Relaxed structures: AgGaSe2

In AgGaSe2, one Ag atom in 8 was replaced by Mn, Zn or Pb. All runs used one cell of 32 atoms, in which the atoms and the lattice relaxed.

AgGaSe2 (I-42d), relaxed in PBE (Quantum ESPRESSO):
{"group": "I-42d", "cell": {"a": 6.047, "c": 11.251}, "sites": [["Ag", "4a", 0, 0, 0], ["Ga", "4b", 0, 0, 0.5], ["Se", "8d", 0.2214, 0.75, 0.625]]}

Mn substituting for Ag in AgGaSe2 (I-42d), 1 in 8, spin-polarized, relaxed in PBE (Quantum ESPRESSO):
{"group": "I-4", "cell": {"a": 8.508, "c": 22.814}, "sites": [["Ag", "2b", 0, 0, 0.5], ["Ag", "2c", 0, 0.5, 0.25], ["Ag", "2d", 0, 0.5, 0.75], ["Ag", "8g", 0.2462, 0.7519, 0.8761], ["Ga", "4e", 0, 0, 0.2522], ["Ga", "4f", 0, 0.5, 0.0024], ["Ga", "8g", 0.2459, 0.7489, 0.126], ["Mn", "2a", 0, 0, 0], ["Se", "8g", 0.0116, 0.7651, 0.1888], ["Se", "8g", 0.0135, 0.7611, 0.686], ["Se", "8g", 0.0135, 0.2625, 0.4366], ["Se", "8g", 0.0163, 0.2548, 0.9403]]}

Zn substituting for Ag in AgGaSe2 (I-42d), 1 in 8, relaxed in PBE (Quantum ESPRESSO):
{"group": "I-4", "cell": {"a": 8.505, "c": 22.828}, "sites": [["Ag", "2b", 0, 0, 0.5], ["Ag", "2c", 0, 0.5, 0.25], ["Ag", "2d", 0, 0.5, 0.75], ["Ag", "8g", 0.2451, 0.75, 0.8765], ["Ga", "4e", 0, 0, 0.2521], ["Ga", "4f", 0, 0.5, 0.0027], ["Ga", "8g", 0.2447, 0.7489, 0.1263], ["Se", "8g", 0.0101, 0.7649, 0.1887], ["Se", "8g", 0.0134, 0.2625, 0.4364], ["Se", "8g", 0.0142, 0.7612, 0.6861], ["Se", "8g", 0.0168, 0.2537, 0.9406], ["Zn", "2a", 0, 0, 0]]}

Pb substituting for Ag in AgGaSe2 (I-42d), 1 in 8, relaxed in PBE (Quantum ESPRESSO):
{"group": "I-4", "cell": {"a": 8.664, "c": 22.729}, "sites": [["Ag", "2b", 0, 0, 0.5], ["Ag", "2c", 0, 0.5, 0.25], ["Ag", "2d", 0, 0.5, 0.75], ["Ag", "8g", 0.2405, 0.749, 0.3735], ["Ga", "4e", 0, 0, 0.2485], ["Ga", "4f", 0, 0.5, 0.0015], ["Ga", "8g", 0.2423, 0.247, 0.3714], ["Pb", "2a", 0, 0, 0], ["Se", "8g", 0.012, 0.7663, 0.6896], ["Se", "8g", 0.0144, 0.7632, 0.1874], ["Se", "8g", 0.0147, 0.284, 0.9295], ["Se", "8g", 0.0162, 0.2617, 0.4379]]}
